Relaxed structures: NiGa4

In NiGa4, every Ga atom was replaced by Zn or Cd. Each began in the structure of NiGa4, and the atoms and the lattice relaxed within its symmetry.

NiGa4 (I4/mmm), relaxed in PBEsol:
{"group": "I4/mmm", "cell": {"a": 3.882, "c": 10.926}, "sites": [["Ga", "8g", 0, 0.5, 0.1317], ["Ni", "2a", 0, 0, 0]]}
